Crystal record: TiPt2 (I4/mmm)

This crystal was built from HfPt2 (I4/mmm) by replacing Hf by Ti.

We optimised the atoms and lattice with plane-wave r2SCAN in our DFT code, keeping the symmetry. For comparison we relaxed it with PBEsol (our DFT code).

Computing times, on virtual CPUs of a shared AMD EPYC server
Method | k-points | One run
r2SCAN (our DFT code) | 11×11×11 | 22 s on 1 CPU
r2SCAN (VASP) | 11×11×11 | not given
PBEsol (our DFT code) | 11×11×11 | 18 s on 1 CPU
MS-B86bl (VASP) | 11×11×11 | not given
r2SCAN+D3(BJ)+SOC (our DFT code) | 11×11×11 | 27 s on 1 CPU
HISS (our DFT code) | 9×9×9 | 23 s on 4 CPUs
HSE06 (our DFT code) | 9×9×9 | 22 s on 4 CPUs
RPA@r2SCAN (VASP) | n/a | not given
PBEsol+DMFT (w2dynamics) | 18×18×18 | not given
One run is the wall time to compute the 3-atom cell from scratch, at fixed geometry with those k-points, plus any analysis of its bands, orbitals and charges, which differs between methods. The RPA's time for a cell covers about twenty starts of its program, on the primitive cell and several k-meshes, which count as one run. DMFT's k-points and times are for primitive cells, which can have fewer atoms, and one run covers its bands and all the iterations of its loop.

A machine-learned potential finds that this structure, once disturbed, distorts and gains at least 14 meV per atom. The plasma energy is the unscreened one, from the bands' slopes on the Fermi surface, which was sampled on a fine grid of its own, and not on the k-mesh. It is not the plasmon's energy, which is shifted by transitions between bands. Among metals that have been measured, Drude fits to optical data mostly come within 10% of such values for simple and noble metals. They are up to about 40% lower for transition metals and their compounds, and lower still for strongly correlated ones. The mean over directions is a root mean square, and can be far from the value in any one direction: here the values in the basal plane and along c differ by a factor of up to 1.6. Spin-orbit coupling can matter with Pt: in tests on metals with 5d elements, it lowered the plasma energy by 5% typically and 17% at most. The product ρλ of resistivity and mean free path follows from the Fermi surface alone, which was sampled on a fine grid of its own, and not on the k-mesh. It assumes one mean free path λ for all electrons, and gives neither ρ nor λ by itself. The smaller it is, the less resistivity a thin film's or wire's surfaces add. As a guide to real films it is rough: among metals that have been measured, fits to resistivity against thickness match it for some, and are larger for most, at times tenfold. The mean over directions is a harmonic one, and can be far from the value in any one direction: here the values in the basal plane and along c differ by a factor of up to 1.8. Spin-orbit coupling can matter with Pt: in tests on W and Pt, it raised ρλ by 10 to 25%.

The crystal is tetragonal (I4/mmm). Its primitive cell in POSCAR format:
TiPt2
1.0
-3.2794 0 0
0 3.2794 0
1.6397 -1.6397 -4.3449
Ti Pt
1 2
Direct
0 0 0
0.6554 0.6554 0.3109
0.3446 0.3446 0.6891

At 0 K, PBEsol finds it unstable against strain. The RPA's numerical error is about 5 meV per atom in a crystal with a clear gap and 15 in one without, or at times three times that, so it doesn't resolve smaller differences. In RPA@r2SCAN (VASP), at the r2SCAN geometry, this crystal's formation energy from the elements is −0.849 eV/atom.

Method | Formation energy (eV/atom) | Volume per atom (Å³) | Drude plasma energy (mean over directions), in eV | Resistivity times mean free path, ρλ (mean over directions), in 10⁻¹⁶ Ω m²
r2SCAN | −0.906 | 15.58 | 4.66 | 11.9
PBEsol | −0.825 | 15.29 | 4.60 | 11.1

It has no band gap in r2SCAN, and the states at the Fermi level are mainly Ti d and Pt d. It has none in HISS or HSE06 either. BLYP in the program VASP disagrees on the volume per atom, giving 16.81 Å³. Dynamical mean-field theory (PBEsol+DMFT in w2dynamics; U = 3.7 eV and J = 0.57 eV on Ti d) describes the paramagnet at 600 K. Such results depend on U and J. The paramagnet is a Fermi liquid. It has a mass enhancement of 1.1 and no large unscreened d moment.